Relaxed structures: LaAlO3

In LaAlO3, every O atom was replaced by S or Se. Each began in the structure of LaAlO3, and the atoms and the lattice relaxed within its symmetry.

LaAlO3 (R-3c), relaxed in MS1 (VASP):
{"group": "R-3c", "cell": {"a": 5.38, "c": 13.123}, "sites": [["Al", "6b", 0, 0, 0], ["La", "6a", 0, 0, 0.25], ["O", "18e", 0, 0.4603, 0.25]]}

LaAlO3 (R-3c), relaxed in PBEsol+D3 (SIESTA):
{"group": "R-3c", "cell": {"a": 5.337, "c": 13.02}, "sites": [["Al", "6b", 0, 0, 0], ["La", "6a", 0, 0, 0.25], ["O", "18e", 0, 0.4715, 0.25]]}

LaAlS3 (R-3c), relaxed in PBEsol+D3 (SIESTA):
{"group": "R-3c", "cell": {"a": 6.745, "c": 15.25}, "sites": [["Al", "6b", 0, 0, 0], ["La", "6a", 0, 0, 0.25], ["S", "18e", 0, 0.4176, 0.25]]}

LaAlSe3 (R-3c), unstable to distortion according to a learned potential, relaxed in r2SCAN (VASP):
{"group": "R-3c", "cell": {"a": 7.158, "c": 16.182}, "sites": [["Al", "6b", 0, 0, 0], ["La", "6a", 0, 0, 0.25], ["Se", "18e", 0, 0.4127, 0.25]]}

LaAlSe3 (R-3c), unstable to distortion according to a learned potential, relaxed in MS1 (VASP):
{"group": "R-3c", "cell": {"a": 7.183, "c": 16.147}, "sites": [["Al", "6b", 0, 0, 0], ["La", "6a", 0, 0, 0.25], ["Se", "18e", 0, 0.4108, 0.25]]}

LaAlSe3 (R-3c), unstable to distortion according to a learned potential, relaxed in HSE06 (VASP):
{"group": "R-3c", "cell": {"a": 7.146, "c": 16.077}, "sites": [["Al", "6b", 0, 0, 0], ["La", "6a", 0, 0, 0.25], ["Se", "18e", 0, 0.4124, 0.25]]}

LaAlSe3 (R-3c), unstable to distortion according to a learned potential, relaxed in PBEsol+D3 (SIESTA):
{"group": "R-3c", "cell": {"a": 7.149, "c": 15.896}, "sites": [["Al", "6b", 0, 0, 0], ["La", "6a", 0, 0, 0.25], ["Se", "18e", 0, 0.4106, 0.25]]}
